Relaxed structures: In3AsSb2

In strained In3AsSb2, one Sb atom in 10 was replaced by Si or Te. All runs used one cell of 30 atoms, in which the atoms and the lattice normal to the strained plane relaxed.

Si substituting for Sb in In3AsSb2 (Cm), under +2.25% of biaxial strain in the (001) plane, 1 in 10, relaxed in PBEsol:
30
Lattice="6.9179 6.9291 -3.0747 6.9167 -6.9291 3.0721 0.0012 -9.2161 -6.0973" pbc="T T T"
In 4.722 -9.219 -6.029
In 9.11 -9.203 -6.022
In 9.092 -4.588 -6.043
In 4.549 -4.585 -5.919
Sb 11.544 -9.255 -4.564
Si 2.296 -4.616 -4.588
As 6.869 -4.608 -4.584
Sb 11.567 -4.607 -4.627
As 6.933 0.011 -4.591
Sb 2.303 -9.177 -4.539
As 6.921 -9.243 -4.528
In 6.91 -6.904 -3.17
In 6.924 -2.302 -3.186
In 6.91 2.323 -3.197
In 2.178 -6.725 -3.086
In 2.185 -2.461 -3.12
In 7.084 -11.518 -3.044
In 11.648 -6.904 -2.996
In 11.64 -2.307 -3.001
Sb 4.593 -2.309 -1.569
Sb 9.224 2.318 -1.558
Sb 9.219 -6.968 -1.518
Sb 4.592 -6.918 -1.543
As 0.027 -2.317 -1.543
Sb 9.217 -2.318 -1.523
Sb 4.62 2.332 -1.508
In 4.755 -4.602 0.067
In 9.112 -4.643 0.089
As 6.933 -4.61 1.594
In 6.939 -6.943 2.946

Te substituting for Sb in In3AsSb2 (Cm), under +2.25% of biaxial strain in the (001) plane, 1 in 10, relaxed in PBEsol:
30
Lattice="6.9177 6.9189 -3.1146 6.9169 -6.9189 3.1129 0.0009 -9.2365 -6.2516" pbc="T T T"
In 4.822 -4.628 -6.253
In 4.739 -9.251 -6.187
In 9.098 -9.247 -6.211
In 9.098 -4.615 -6.185
Sb 2.301 -9.236 -4.719
As 6.928 -9.237 -4.676
Sb 11.518 -9.222 -4.712
Te 2.298 -4.614 -4.698
Sb 11.516 -4.614 -4.674
As 6.912 0.018 -4.652
As 6.903 4.602 -4.656
As 6.926 -4.617 -4.647
In 6.821 -11.552 -3.31
In 6.914 -6.938 -3.261
In 6.93 -2.302 -3.258
In 6.923 2.311 -3.225
In 11.659 -6.933 -3.067
In 11.643 -2.295 -3.071
In 2.194 -6.999 -3.01
In 2.192 -2.232 -3.002
Sb 4.635 -6.895 -1.571
Sb 9.219 -6.919 -1.603
Sb 4.64 -2.317 -1.573
Sb 9.221 -2.313 -1.582
Sb 4.604 2.284 -1.573
Sb 9.218 2.317 -1.558
In 9.098 -4.62 0.043
In 4.727 -4.605 0.08
As 6.928 -4.63 1.579
In 6.907 -6.936 2.993
